Relaxed structures: MnAl

Films of MnAl with (110) faces were cut to different thicknesses. Each has the bulk's composition, and bare surfaces. The in-plane lattice was held at the bulk's, and all atoms relaxed.

The (110) surface of MnAl (Pm-3m), 6.2 Å film, spin-polarized, relaxed in r2SCAN:
6
Lattice="3.0266 0 0 0 4.2803 0 0 0 17.12" pbc="T T F"
Mn 0 2.14 6.31
Al 1.513 0 6.356
Mn 0 0 8.56
Al 1.513 2.14 8.56
Al 1.513 0 10.764
Mn 0 2.14 10.81

The (110) surface of MnAl (Pm-3m), 6.2 Å film, spin-polarized, relaxed in PBEsol:
6
Lattice="2.9132 0 0 0 4.1199 0 0 0 17.12" pbc="T T F"
Al 1.457 0 6.305
Mn 0 2.06 6.531
Mn 0 0 8.56
Al 1.457 2.06 8.56
Mn 0 2.06 10.588
Al 1.457 0 10.815

The (110) surface of MnAl (Pm-3m), 6.2 Å film, spin-polarized, relaxed in r2SCAN+rVV10:
6
Lattice="3.017 0 0 0 4.2666 0 0 0 17.12" pbc="T T F"
Mn 0 2.133 6.321
Al 1.508 0 6.355
Mn 0 0 8.56
Al 1.508 2.133 8.56
Al 1.508 0 10.765
Mn 0 2.133 10.799

The (110) surface of MnAl (Pm-3m), 10.3 Å film, spin-polarized, relaxed in r2SCAN:
10
Lattice="3.0266 0 0 0 4.2803 0 0 0 21.24" pbc="T T F"
Mn 0 2.14 6.149
Al 1.513 0 6.336
Al 1.513 2.14 8.411
Mn 0 0 8.546
Al 1.513 0 10.62
Mn 0 2.14 10.62
Mn 0 0 12.694
Al 1.513 2.14 12.829
Al 1.513 0 14.904
Mn 0 2.14 15.091

The (110) surface of MnAl (Pm-3m), 10.3 Å film, spin-polarized, relaxed in PBEsol:
10
Lattice="2.9132 0 0 0 4.1199 0 0 0 21.24" pbc="T T F"
Al 1.457 0 6.274
Mn 0 2.06 6.569
Mn 0 0 8.501
Al 1.457 2.06 8.599
Al 1.457 0 10.62
Mn 0 2.06 10.62
Al 1.457 2.06 12.641
Mn 0 0 12.739
Mn 0 2.06 14.671
Al 1.457 0 14.966

The (110) surface of MnAl (Pm-3m), 10.3 Å film, spin-polarized, relaxed in r2SCAN+rVV10:
10
Lattice="3.017 0 0 0 4.2666 0 0 0 21.24" pbc="T T F"
Mn 0 2.133 6.174
Al 1.508 0 6.345
Al 1.508 2.133 8.422
Mn 0 0 8.552
Al 1.508 0 10.62
Mn 0 2.133 10.62
Mn 0 0 12.688
Al 1.508 2.133 12.818
Al 1.508 0 14.895
Mn 0 2.133 15.066

The (110) surface of MnAl (Pm-3m), 14.4 Å film, spin-polarized, relaxed in r2SCAN:
14
Lattice="3.0266 0 0 0 4.2803 0 0 0 25.3599" pbc="T T F"
Mn 0 2.14 6.03
Al 1.513 0 6.267
Al 1.513 2.14 8.298
Mn 0 0 8.478
Mn 0 2.14 10.497
Al 1.513 0 10.565
Mn 0 0 12.68
Al 1.513 2.14 12.68
Al 1.513 0 14.795
Mn 0 2.14 14.863
Mn 0 0 16.882
Al 1.513 2.14 17.062
Al 1.513 0 19.093
Mn 0 2.14 19.33

The (110) surface of MnAl (Pm-3m), 14.4 Å film, spin-polarized, relaxed in PBEsol:
14
Lattice="2.9132 0 0 0 4.1199 0 0 0 25.3599" pbc="T T F"
Al 1.457 0 6.24
Mn 0 2.06 6.589
Mn 0 0 8.453
Al 1.457 2.06 8.628
Al 1.457 0 10.578
Mn 0 2.06 10.663
Mn 0 0 12.68
Al 1.457 2.06 12.68
Mn 0 2.06 14.697
Al 1.457 0 14.782
Al 1.457 2.06 16.732
Mn 0 0 16.907
Mn 0 2.06 18.771
Al 1.457 0 19.12

The (110) surface of MnAl (Pm-3m), 14.4 Å film, spin-polarized, relaxed in r2SCAN+rVV10:
14
Lattice="3.017 0 0 0 4.2666 0 0 0 25.3599" pbc="T T F"
Mn 0 2.133 6.05
Al 1.508 0 6.28
Al 1.508 2.133 8.312
Mn 0 0 8.487
Mn 0 2.133 10.504
Al 1.508 0 10.57
Mn 0 0 12.68
Al 1.508 2.133 12.68
Al 1.508 0 14.79
Mn 0 2.133 14.856
Mn 0 0 16.873
Al 1.508 2.133 17.048
Al 1.508 0 19.08
Mn 0 2.133 19.31

The (110) surface of MnAl (Pm-3m), 18.5 Å film, spin-polarized, relaxed in r2SCAN:
18
Lattice="3.0266 0 0 0 4.2803 0 0 0 29.4799" pbc="T T F"
Mn 0 2.14 5.932
Al 1.513 0 6.18
Al 1.513 2.14 8.202
Mn 0 0 8.394
Mn 0 2.14 10.399
Al 1.513 0 10.491
Mn 0 0 12.622
Al 1.513 2.14 12.573
Al 1.513 0 14.74
Mn 0 2.14 14.74
Mn 0 0 16.858
Al 1.513 2.14 16.907
Al 1.513 0 18.989
Mn 0 2.14 19.081
Mn 0 0 21.085
Al 1.513 2.14 21.278
Al 1.513 0 23.3
Mn 0 2.14 23.548

The (110) surface of MnAl (Pm-3m), 18.5 Å film, spin-polarized, relaxed in PBEsol:
18
Lattice="2.9132 0 0 0 4.1199 0 0 0 29.4799" pbc="T T F"
Al 1.457 0 6.221
Mn 0 2.06 6.597
Mn 0 0 8.425
Al 1.457 2.06 8.644
Al 1.457 0 10.542
Mn 0 2.06 10.696
Mn 0 0 12.633
Al 1.457 2.06 12.717
Al 1.457 0 14.74
Mn 0 2.06 14.74
Mn 0 0 16.847
Al 1.457 2.06 16.763
Mn 0 2.06 18.784
Al 1.457 0 18.938
Al 1.457 2.06 20.836
Mn 0 0 21.055
Mn 0 2.06 22.883
Al 1.457 0 23.259

The (110) surface of MnAl (Pm-3m), 18.5 Å film, spin-polarized, relaxed in r2SCAN+rVV10:
18
Lattice="3.017 0 0 0 4.2666 0 0 0 29.4799" pbc="T T F"
Mn 0 2.133 5.966
Al 1.508 0 6.2
Al 1.508 2.133 8.225
Mn 0 0 8.412
Mn 0 2.133 10.414
Al 1.508 0 10.503
Mn 0 0 12.627
Al 1.508 2.133 12.581
Al 1.508 0 14.74
Mn 0 2.133 14.74
Mn 0 0 16.853
Al 1.508 2.133 16.899
Al 1.508 0 18.977
Mn 0 2.133 19.066
Mn 0 0 21.068
Al 1.508 2.133 21.255
Al 1.508 0 23.28
Mn 0 2.133 23.514
